Relaxed structures: InAlP2

In InAlP2, every P atom was replaced by N, As or Sb. Each began in the structure of InAlP2, and the atoms and the lattice relaxed within its symmetry.

InAlAs2 (P-4m2), held on the lattice of InAlP2, relaxed in PBEsol (VASP):
{"group": "P-4m2", "cell": {"a": 4.008, "c": 5.664}, "sites": [["Al", "1a", 0, 0, 0], ["As", "2g", 0, 0.5, 0.2279], ["In", "1c", 0.5, 0.5, 0.5]]}
